Relaxed structures: Fe4AsP

Biaxial strain was applied to Fe4AsP in the (001) plane. Positive strain is tensile. The atoms and the rest of the lattice relaxed, so that the only stress is the imposed one.

Fe4AsP (P4mm), -2.4% biaxial strain in the (001) plane, spin-polarized, relaxed in PBEsol (VASP):
{"group": "P4mm", "cell": {"a": 3.407, "c": 5.807}, "sites": [["As", "1a", 0, 0, 0.2667], ["Fe", "1a", 0, 0, 0.6603], ["Fe", "1b", 0.5, 0.5, 0.3585], ["Fe", "2c", 0, 0.5, 0.9887], ["P", "1b", 0.5, 0.5, 0.7371]]}

Fe4AsP (P4mm), -1.2% biaxial strain in the (001) plane, spin-polarized, relaxed in PBEsol (VASP):
{"group": "P4mm", "cell": {"a": 3.449, "c": 5.741}, "sites": [["As", "1a", 0, 0, 0.2642], ["Fe", "1a", 0, 0, 0.6625], ["Fe", "1b", 0.5, 0.5, 0.3556], ["Fe", "2c", 0, 0.5, 0.9886], ["P", "1b", 0.5, 0.5, 0.7405]]}

Fe4AsP (P4mm), +1.2% biaxial strain in the (001) plane, spin-polarized, relaxed in PBEsol (VASP):
{"group": "P4mm", "cell": {"a": 3.533, "c": 5.632}, "sites": [["As", "1a", 0, 0, 0.2592], ["Fe", "1a", 0, 0, 0.6666], ["Fe", "1b", 0.5, 0.5, 0.351], ["Fe", "2c", 0, 0.5, 0.9883], ["P", "1b", 0.5, 0.5, 0.7465]]}

Fe4AsP (P4mm), +2.4% biaxial strain in the (001) plane, spin-polarized, relaxed in PBEsol (VASP):
{"group": "P4mm", "cell": {"a": 3.575, "c": 5.586}, "sites": [["As", "1a", 0, 0, 0.2572], ["Fe", "1a", 0, 0, 0.6688], ["Fe", "1b", 0.5, 0.5, 0.349], ["Fe", "2c", 0, 0.5, 0.988], ["P", "1b", 0.5, 0.5, 0.7491]]}

Fe4AsP (P4mm), +2.4% biaxial strain in the (001) plane, other dimensions held, spin-polarized, relaxed in PBEsol (VASP):
{"group": "P4mm", "cell": {"a": 3.575, "c": 5.683}, "sites": [["As", "1a", 0, 0, 0.257], ["Fe", "1a", 0, 0, 0.6678], ["Fe", "1b", 0.5, 0.5, 0.351], ["Fe", "2c", 0, 0.5, 0.9876], ["P", "1b", 0.5, 0.5, 0.7491]]}
